Computed properties of PbZnSe2 (R3m)

The starting structure is that of InSe (R3m), with In replaced by equal parts of Zn and Pb in one ordered arrangement.

How was it computed?
Structure relaxed by PBE+D3(BJ) in the program GPAW. Also run on that structure: the hybrid HSE03 (VASP) and MS2 (VASP). Relaxed separately: the machine-learned potential PET-MAD-S 1.6+D3(BJ).

Computing times, on virtual CPUs of a shared server
Method | k-points | One run
PBE+D3(BJ) (GPAW) | 8×8×8 | 2.6 min on 6 CPUs
MS2 (VASP) | 8×8×8 | not given
HSE03 (VASP) | 5×5×5 | not given
PET-MAD-S 1.6+D3(BJ) | n/a | under 1 s on 1 CPU
One run is the wall time to compute the 4-atom cell from scratch, at fixed geometry with those k-points, plus any analysis of its bands, orbitals and charges, which differs between methods.

The HSE03 k-mesh misses a band edge, which was reached by a step of 0.46 eV along the PBE+D3(BJ) bands. Spin-orbit coupling is left out of the properties listed below, though the crystal holds Pb. In MS2, the valence edge lies off the points of symmetry and was only roughly located, which at times puts the hole mass 10% or more off.

Where are the atoms?
data_PbZnSe2
_symmetry_space_group_name_H-M 'R3m'
_symmetry_Int_Tables_number 160
_cell_length_a 4.054
_cell_length_b 4.054
_cell_length_c 23.706
_cell_angle_alpha 90
_cell_angle_beta 90
_cell_angle_gamma 120
loop_
_atom_site_label
_atom_site_fract_x
_atom_site_fract_y
_atom_site_fract_z
Zn1 0 0 0.1292
Se1 0 0 0.6073
Se2 0 0 0.816
Pb1 0 0 0.0051

What does the calculation predict?
Property | Method and value
Band gap (eV) | PBE+D3(BJ) gives 0.62, HSE03 gives 0.91, MS2 gives 0.77
Formation energy (eV/atom) | PBE+D3(BJ) gives −0.368, PET-MAD-S 1.6+D3(BJ) gives −0.537
Volume per atom (Å³) | PBE+D3(BJ) gives 28.11, PET-MAD-S 1.6+D3(BJ) gives 28.80
Bulk modulus (GPa) | PET-MAD-S 1.6+D3(BJ) gives 24
Harmonic-mean electron mass (m_e) | MS2 gives 0.153
Harmonic-mean hole mass (m_e) | MS2 gives 0.42

In PBE+D3(BJ) the gap is indirect; the valence edge is mainly Se p.

What is known of its stability?
At 0 K, PET-MAD-S 1.6+D3(BJ) finds no imaginary vibration in a supercell of 16 atoms.